Relaxed structures: NaS

One point defect at a time was put into strained NaS: Na vacancy (site 1 of 2); Na vacancy (site 2 of 2); S interstitial. The perfect cell has 32 atoms. Its lattice was held, and the atoms relaxed.

NaS (P63/mmc), under +1% of biaxial strain in the (0001) plane, relaxed in PBEsol (VASP):
{"group": "P6_3/mmc", "cell": {"a": 4.5, "c": 9.995}, "sites": [["Na", "2a", 0, 0, 0], ["Na", "2d", "1/3", "2/3", 0.75], ["S", "4f", "1/3", "2/3", 0.142]]}

A neutral Na vacancy (site 1 of 2) in NaS (P63/mmc), under +1% of biaxial strain in the (0001) plane, 32-atom cell, relaxed in PBEsol (VASP):
{"group": "P-3m1", "cell": {"a": 9.0, "c": 9.995}, "sites": [["Na", "1b", 0, 0, 0.5], ["Na", "2d", "1/3", "2/3", 0.7463], ["Na", "3e", 0, 0.5, 0], ["Na", "3f", 0, 0.5, 0.5], ["Na", "6i", 0.162, 0.324, 0.2363], ["S", "2d", "1/3", "2/3", 0.1367], ["S", "2d", "1/3", "2/3", 0.3507], ["S", "6i", 0.1676, 0.3352, 0.6403], ["S", "6i", 0.1718, 0.3435, 0.8543]]}

A neutral Na vacancy (site 2 of 2) in NaS (P63/mmc), under +1% of biaxial strain in the (0001) plane, 32-atom cell, relaxed in PBEsol (VASP):
{"group": "P-6m2", "cell": {"a": 9.0, "c": 9.995}, "sites": [["Na", "1f", "2/3", "1/3", 0.5], ["Na", "2h", "1/3", "2/3", 0.2484], ["Na", "3j", 0.5001, 0.0003, 0], ["Na", "3k", 0.1676, 0.3351, 0.5], ["Na", "6n", 0.3246, 0.1623, 0.2398], ["S", "2g", 0, 0, 0.393], ["S", "2i", "2/3", "1/3", 0.1079], ["S", "6n", 0.0001, 0.5, 0.3922], ["S", "6n", 0.1683, 0.3367, 0.1056]]}

A neutral S interstitial in NaS (P63/mmc), under +1% of biaxial strain in the (0001) plane, 32-atom cell, relaxed in PBEsol (VASP):
33
Lattice="4.5002 -7.7946 0 4.5002 7.7946 0 0 0 9.9947" pbc="T T T"
Na 0.044 0.054 0.002
Na 6.715 3.905 0.025
S 4.44 -5.128 1.362
S 2.255 -1.343 1.362
S 6.795 -1.245 1.355
S 4.466 2.607 1.353
Na 4.514 -2.562 2.434
Na 6.734 1.357 2.431
Na 4.517 5.196 2.431
Na 2.19 1.293 2.457
S 4.428 -5.125 3.514
S 2.251 -1.355 3.514
S 6.798 -1.243 3.502
S 4.472 2.61 3.504
Na 6.756 -3.726 4.873
Na 0.037 0.05 4.864
Na 4.627 -0.038 4.873
Na 6.711 3.903 4.854
S 2.553 1.502 5.722
S 4.627 -2.497 6.355
S 6.774 1.365 6.354
S 4.545 5.227 6.354
Na 4.285 -4.931 7.445
Na 2.348 -1.575 7.445
Na 6.874 -1.199 7.435
S 1.484 0.885 7.392
Na 4.466 2.607 7.433
S 4.633 -2.493 8.52
S 6.773 1.363 8.508
S 4.542 5.226 8.508
S 2.511 1.478 9.097
Na 6.759 -3.744 9.99
Na 4.612 -0.026 9.99
